Relaxed structures: TaNb3Se8

A uniaxial stress strained TaNb3Se8 along [100]. Positive strain is tensile. Indices refer to the conventional cell of the ordered crystal (P2/m). The atoms and the rest of the lattice relaxed, so that the only stress is the imposed one.

TaNb3Se8 (P2/m), -1.5% uniaxial strain along [100], relaxed in PBEsol (GPAW):
{"group": "P2/m", "cell": {"a": 5.657, "b": 3.411, "c": 13.099, "beta": 90.02}, "sites": [["Nb", "1e", 0.5, 0.5, 0], ["Nb", "2m", 0.0007, 0, 0.2491], ["Se", "2m", 0.2171, 0, 0.0775], ["Se", "2m", 0.2186, 0, 0.5766], ["Se", "2n", 0.2825, 0.5, 0.8273], ["Se", "2n", 0.2832, 0.5, 0.3275], ["Ta", "1h", 0.5, 0.5, 0.5]]}

TaNb3Se8 (P2/m), -1.5% uniaxial strain along [100], relaxed in r2SCAN (our DFT code):
{"group": "P2/m", "cell": {"a": 5.797, "b": 3.499, "c": 13.182, "beta": 90.07}, "sites": [["Nb", "1e", 0.5, 0.5, 0], ["Nb", "2m", 0.0021, 0, 0.2487], ["Se", "2m", 0.2341, 0, 0.0808], ["Se", "2m", 0.2359, 0, 0.5788], ["Se", "2n", 0.2656, 0.5, 0.8301], ["Se", "2n", 0.2671, 0.5, 0.3313], ["Ta", "1h", 0.5, 0.5, 0.5]]}

TaNb3Se8 (P2/m), -0.75% uniaxial strain along [100], relaxed in PBEsol (GPAW):
{"group": "P2/m", "cell": {"a": 5.7, "b": 3.405, "c": 13.071, "beta": 90.02}, "sites": [["Nb", "1e", 0.5, 0.5, 0], ["Nb", "2m", 0.0008, 0, 0.2491], ["Se", "2m", 0.2186, 0, 0.0777], ["Se", "2m", 0.2201, 0, 0.5768], ["Se", "2n", 0.2811, 0.5, 0.8275], ["Se", "2n", 0.2818, 0.5, 0.3277], ["Ta", "1h", 0.5, 0.5, 0.5]]}

TaNb3Se8 (P2/m), -0.75% uniaxial strain along [100], relaxed in r2SCAN (our DFT code):
{"group": "P2/m", "cell": {"a": 5.842, "b": 3.494, "c": 13.153, "beta": 90.08}, "sites": [["Nb", "1e", 0.5, 0.5, 0], ["Nb", "2m", 0.0022, 0, 0.2486], ["Se", "2m", 0.2359, 0, 0.0812], ["Se", "2m", 0.2379, 0, 0.5791], ["Se", "2n", 0.2637, 0.5, 0.8304], ["Se", "2n", 0.2652, 0.5, 0.3317], ["Ta", "1h", 0.5, 0.5, 0.5]]}

TaNb3Se8 (P2/m), +0.75% uniaxial strain along [100], relaxed in PBEsol (GPAW):
{"group": "P2/m", "cell": {"a": 5.786, "b": 3.396, "c": 13.016, "beta": 90.03}, "sites": [["Nb", "1e", 0.5, 0.5, 0], ["Nb", "2m", 0.001, 0, 0.249], ["Se", "2m", 0.2221, 0, 0.0783], ["Se", "2m", 0.2233, 0, 0.5773], ["Se", "2n", 0.2777, 0.5, 0.828], ["Se", "2n", 0.2788, 0.5, 0.3281], ["Ta", "1h", 0.5, 0.5, 0.5]]}

TaNb3Se8 (P2/m), +0.75% uniaxial strain along [100], relaxed in r2SCAN (our DFT code):
{"group": "P2/m", "cell": {"a": 5.93, "b": 3.487, "c": 13.099, "beta": 90.1}, "sites": [["Nb", "1e", 0.5, 0.5, 0], ["Nb", "2m", 0.0027, 0, 0.2484], ["Se", "2m", 0.2401, 0, 0.0822], ["Se", "2m", 0.2421, 0, 0.5801], ["Se", "2n", 0.2595, 0.5, 0.8314], ["Se", "2n", 0.2612, 0.5, 0.3326], ["Ta", "1h", 0.5, 0.5, 0.5]]}

TaNb3Se8 (P2/m), +1.5% uniaxial strain along [100], relaxed in PBEsol (GPAW):
{"group": "P2/m", "cell": {"a": 5.829, "b": 3.391, "c": 12.989, "beta": 90.03}, "sites": [["Nb", "1e", 0.5, 0.5, 0], ["Nb", "2m", 0.0011, 0, 0.249], ["Se", "2m", 0.2239, 0, 0.0786], ["Se", "2m", 0.2251, 0, 0.5776], ["Se", "2n", 0.2759, 0.5, 0.8284], ["Se", "2n", 0.2771, 0.5, 0.3285], ["Ta", "1h", 0.5, 0.5, 0.5]]}

TaNb3Se8 (P2/m), +1.5% uniaxial strain along [100], relaxed in r2SCAN (our DFT code):
{"group": "P2/m", "cell": {"a": 5.974, "b": 3.484, "c": 13.072, "beta": 90.11}, "sites": [["Nb", "1e", 0.5, 0.5, 0], ["Nb", "2m", 0.0029, 0, 0.2483], ["Se", "2m", 0.2424, 0, 0.0828], ["Se", "2m", 0.2445, 0, 0.5807], ["Se", "2n", 0.2571, 0.5, 0.832], ["Se", "2n", 0.2589, 0.5, 0.3332], ["Ta", "1h", 0.5, 0.5, 0.5]]}

TaNb3Se8 (P2/m), +1.5% uniaxial strain along [100], other dimensions held, relaxed in PBEsol (GPAW):
{"group": "P2/m", "cell": {"a": 5.829, "b": 3.403, "c": 13.037, "beta": 90.05}, "sites": [["Nb", "1e", 0.5, 0.5, 0], ["Nb", "2m", 0.0012, 0, 0.249], ["Se", "2m", 0.2258, 0, 0.0793], ["Se", "2m", 0.2268, 0, 0.5781], ["Se", "2n", 0.274, 0.5, 0.829], ["Se", "2n", 0.2753, 0.5, 0.3291], ["Ta", "1h", 0.5, 0.5, 0.5]]}

TaNb3Se8 (P2/m), +1.5% uniaxial strain along [100], other dimensions held, relaxed in r2SCAN (our DFT code):
{"group": "P2/m", "cell": {"a": 5.974, "b": 3.491, "c": 13.124, "beta": 90.08}, "sites": [["Nb", "1e", 0.5, 0.5, 0], ["Nb", "2m", 0.0031, 0, 0.2483], ["Se", "2m", 0.2439, 0, 0.0833], ["Se", "2m", 0.2458, 0, 0.5811], ["Se", "2n", 0.2556, 0.5, 0.8325], ["Se", "2n", 0.2576, 0.5, 0.3338], ["Ta", "1h", 0.5, 0.5, 0.5]]}
